Relaxed structures: In6As5Sb

In In6As5Sb, one In atom in 24 (next to 4 As) was replaced by Fe, Hg or Pb. All runs used one cell of 48 atoms, in which the atoms and the lattice relaxed.

In6As5Sb (C2), relaxed in PBEsol:
{"group": "C2", "cell": {"a": 6.142, "b": 18.52, "c": 6.167, "beta": 90.1}, "sites": [["As", "2a", 0, 0.1698, 0], ["As", "2a", 0, 0.4999, 0], ["As", "2a", 0, 0.83, 0], ["As", "2b", 0, 0.3326, 0.5], ["As", "2b", 0, 0.6672, 0.5], ["In", "4c", 0.2416, 0.5873, 0.2386], ["In", "4c", 0.2416, 0.4129, 0.7613], ["In", "4c", 0.2499, 0.7501, 0.7439], ["Sb", "2b", 0, 0.9999, 0.5]]}

Fe substituting for In (next to 4 As) in In6As5Sb (C2), 1 in 24, spin-polarized, relaxed in PBEsol:
48
Lattice="3.0693 -9.1972 6.1414 3.0652 9.1958 6.1413 -12.263 0.0027 -0.003" pbc="T T T"
As -9.218 0.004 0.014
In -1.571 1.647 1.423
In -10.658 -1.642 1.505
In -4.545 -1.601 1.465
In -7.708 1.604 1.457
Sb 0.001 0.021 3.046
As -9.208 3.084 3.047
As -3.052 -3.083 3.065
Sb -6.16 -0.027 3.079
As -3.068 3.077 3.068
As -9.346 -3.212 3.21
In -7.651 4.603 4.539
In -4.598 -4.598 4.567
Fe 1.535 -4.594 4.603
In -1.546 4.596 4.595
In -7.77 -1.643 4.673
In -1.543 -1.632 4.668
In -4.55 1.582 4.673
In 1.587 1.601 4.678
As 2.946 -5.943 6.013
As 0.12 -3.24 6.002
As 0.007 -9.189 6.136
As -3.047 -6.077 6.124
As -6.143 -3.126 6.139
As -3.04 -0.016 6.129
As -6.134 3.124 6.135
As -9.179 6.069 6.134
As 3.064 0.012 6.163
As 0.018 3.13 6.164
As -3.098 6.077 6.167
In -4.544 -1.603 7.595
In 1.566 -1.647 7.567
In -7.733 1.643 7.642
In -1.586 1.604 7.612
In -7.703 -4.619 7.681
In -1.489 -4.582 7.665
In 1.585 4.58 7.745
In -4.65 4.611 7.758
As -3.03 -3.067 9.184
As 3.051 -3.088 9.213
Sb -6.132 0.003 9.209
Sb 0.031 0.008 9.198
As -3.081 3.076 9.222
As 3.224 3.227 9.344
In -1.579 -1.577 10.817
In 4.548 -1.614 10.817
In -4.589 1.629 10.845
In 1.645 1.643 10.779

Hg substituting for In (next to 4 As) in In6As5Sb (C2), 1 in 24, relaxed in PBEsol:
48
Lattice="3.0889 -9.2148 6.1596 3.0879 9.2145 6.1596 -12.3429 0.0007 -0.0053" pbc="T T T"
In -10.73 -1.625 1.477
In -4.568 -1.603 1.46
In -7.768 1.602 1.468
In -1.572 1.615 1.462
As -9.26 -3.107 3.083
As -3.081 -3.082 3.078
Sb -6.158 0.005 3.077
Sb -0.004 -0.021 3.083
As -9.246 3.08 3.089
As -3.086 3.089 3.061
In -4.626 -4.605 4.584
Hg 1.545 -4.613 4.584
In -7.719 4.607 4.601
In -1.535 4.606 4.559
In -7.769 -1.625 4.662
In -1.597 -1.622 4.716
In -4.576 1.624 4.687
In 1.595 1.588 4.687
As -9.254 -6.066 6.149
As 0.003 -3.148 6.148
As -9.254 -0.016 6.148
As -0.006 3.125 6.143
As -3.065 6.086 6.143
As 0.011 -9.2 6.153
As -3.08 -6.086 6.158
As -6.171 -3.124 6.16
As -3.095 0.013 6.158
As -6.169 3.135 6.171
As 3.079 6.088 6.172
As -6.167 9.21 6.156
In -4.579 -1.597 7.634
In 1.584 -1.624 7.614
In -7.789 1.616 7.629
In -1.59 1.608 7.628
In -7.706 -4.633 7.731
In -1.544 -4.582 7.731
In -4.619 4.63 7.733
In 1.539 4.583 7.735
As -3.1 -3.082 9.247
As 3.1 -3.081 9.225
Sb -6.172 0.022 9.24
Sb 0.003 -0.002 9.237
As -3.085 3.089 9.238
As 3.092 3.105 9.243
In -1.59 -1.612 10.846
In 4.583 -1.605 10.846
In 1.609 1.622 10.829
In -4.574 1.622 10.868

Pb substituting for In (next to 4 As) in In6As5Sb (C2), 1 in 24, relaxed in PBEsol:
48
Lattice="3.0893 -9.2718 6.1811 3.0815 9.2691 6.1809 -12.3479 0.0052 0.0031" pbc="T T T"
In -10.765 -1.592 1.452
In -4.577 -1.619 1.476
In -7.774 1.614 1.482
In -1.614 1.59 1.501
As -9.192 -3.04 3.023
As -3.089 -3.099 3.096
Sb -6.163 0.01 3.083
Sb 0.006 -0.007 3.1
As -9.253 3.104 3.1
As -3.089 3.107 3.092
In -4.629 -4.632 4.601
Pb 1.543 -4.635 4.603
In -7.728 4.642 4.611
In -1.539 4.637 4.588
In -7.743 -1.595 4.715
In -1.622 -1.592 4.706
In -4.585 1.627 4.707
In 1.592 1.622 4.704
As -9.196 -6.192 6.246
As -3.097 -6.115 6.192
As -6.167 -3.145 6.183
As -9.264 0.002 6.168
As -3.104 0.016 6.187
As -0.01 3.148 6.173
As -6.181 3.156 6.182
As -3.074 6.123 6.168
As 3.073 6.121 6.184
As -0.006 9.264 6.181
As -0.065 -3.085 6.257
In -7.76 1.599 7.638
In -4.58 -1.612 7.662
In 1.619 -1.595 7.679
In -1.597 1.616 7.653
In -4.607 4.627 7.735
In -7.69 -4.624 7.782
In -1.573 -4.645 7.796
In 1.515 4.644 7.75
As 3.013 3.03 9.216
As -3.104 -3.098 9.286
As 3.097 -3.106 9.267
Sb -6.18 0.001 9.274
Sb -0.012 -0.003 9.268
As -3.08 3.111 9.265
In -1.594 -1.625 10.889
In 4.576 -1.618 10.887
In -4.552 1.599 10.864
In 1.559 1.594 10.915
As -3.078 -0.001 12.357
